Relaxed structures: NbCrGe

Films of NbCrGe with (10-10) faces were cut to different thicknesses. Each has the bulk's composition, and bare surfaces. Indices refer to the conventional cell of the ordered crystal (P-62m). The in-plane lattice was held at the bulk's, and all atoms relaxed.

The (10-10) surface of NbCrGe (P-62m), 5.8 Å film, relaxed in PBEsol (VASP) (doubtful):
9
Lattice="6.6903 0 0 0 3.3236 0 0 0 17.6754" pbc="T T F"
Nb 4.635 1.662 6.7
Ge 0.07 0 6.761
Cr 2.622 0 7.265
Cr 5.074 0 8.838
Nb 0.503 1.662 8.838
Ge 3.186 1.662 8.838
Cr 2.622 0 10.41
Ge 0.07 0 10.914
Nb 4.635 1.662 10.976

The (10-10) surface of NbCrGe (P-62m), 11.6 Å film, relaxed in PBEsol (VASP) (doubtful):
18
Lattice="6.6903 0 0 0 3.3236 0 0 0 23.4694" pbc="T T F"
Ge 0.113 0 6.715
Nb 4.682 1.662 6.736
Cr 2.581 0 7.344
Cr 5.075 0 8.74
Nb 0.611 1.662 8.81
Ge 3.291 1.662 8.899
Cr 2.453 0 10.358
Ge 6.648 0 10.73
Nb 4.654 1.662 11.211
Nb 1.308 1.662 12.259
Ge 3.302 0 12.74
Cr 5.798 0 13.111
Ge 6.636 1.662 14.57
Cr 1.73 0 14.729
Nb 3.956 1.662 14.659
Cr 5.926 0 16.125
Nb 1.337 1.662 16.734
Ge 3.458 0 16.754

The (10-10) surface of NbCrGe (P-62m), 17.4 Å film, relaxed in PBEsol (VASP) (doubtful):
27
Lattice="6.6903 0 0 0 3.3236 0 0 0 29.2633" pbc="T T F"
Ge 0.127 0 6.714
Nb 4.696 1.662 6.732
Cr 2.593 0 7.338
Cr 5.09 0 8.74
Nb 0.619 1.662 8.814
Ge 3.304 1.662 8.894
Cr 2.467 0 10.344
Ge 6.668 0 10.743
Nb 4.674 1.662 11.202
Nb 1.316 1.662 12.29
Ge 3.311 0 12.71
Cr 5.805 0 13.136
Cr 1.688 0 14.632
Nb 3.971 1.662 14.632
Ge 6.663 1.662 14.632
Cr 5.805 0 16.128
Ge 3.311 0 16.554
Nb 1.316 1.662 16.973
Nb 4.674 1.662 18.062
Ge 6.668 0 18.521
Cr 2.467 0 18.919
Nb 0.619 1.662 20.45
Ge 3.304 1.662 20.369
Cr 5.09 0 20.524
Cr 2.593 0 21.925
Ge 0.127 0 22.549
Nb 4.696 1.662 22.532
